Computed properties of La2Pt4Al3Si (P-4m2)

La2Pt4Al3Si was modelled from La2Pd4Ga3Si (P-4m2) by replacing Ga by Al, then replacing Pd by Pt.

The geometry is from r2SCAN (our DFT code, 500 eV cutoff) under symmetry constraints. Single-point runs followed with the hybrid HSE06 (our DFT code). Values from PBEsol (VASP) and the machine-learned potential PET-OMat-S follow a separate relaxation.

Computing times, on virtual CPUs of a shared Intel Xeon server
Method | k-points | One run
r2SCAN (our DFT code) | 7×7×3 | 2 min on 1 CPU
r2SCAN (VASP) | 7×7×3 | not given
PBEsol (VASP) | 7×7×3 | not given
LAK (VASP) | 7×7×3 | not given
OFR2 (VASP) | 7×7×3 | not given
HSE06 (our DFT code) | 7×7×3 | 5.1 min on 4 CPUs
PET-OMat-S | n/a | under 1 s on 1 CPU
One run is the wall time to compute the 10-atom cell from scratch, at fixed geometry with those k-points, plus any analysis of its bands, orbitals and charges, which differs between methods.

HSE06 tends to make a metal's bands too wide and its moments too large, so a GGA is often nearer to measurement. The density of states is a broadened average over interpolated bands, and can be 20% or more from the value at the Fermi level itself.

The crystal is tetragonal (P-4m2). Its primitive cell in extended XYZ format, in Å:
10
Lattice="0 0 4.337 -4.337 0 0 0 -10.195 0" pbc="T T T"
Si 0 -5.097 0
Al -2.169 -5.097 2.169
Al -2.169 -8.905 0
Al 0 -1.29 2.169
Pt 0 0 0
Pt -2.169 0 2.169
Pt -2.169 -6.362 0
Pt 0 -3.833 2.169
La -2.169 -2.607 0
La 0 -7.588 2.169

Property | r2SCAN | HSE06 | PBEsol | PET-OMat-S
Formation energy (eV/atom) | −1.198 | n/a | −1.110 | −1.122
Volume per atom (Å³) | 19.18 | n/a | 18.78 | 19.38
Bulk modulus (GPa) | n/a | n/a | n/a | 118
Density of states at E_F (states/eV per atom) | 0.53 | 0.46 | 0.58 | n/a

It has no band gap in r2SCAN. It has none in HSE06 either.

At 0 K, PET-OMat-S finds no imaginary vibration in a supercell of 40 atoms.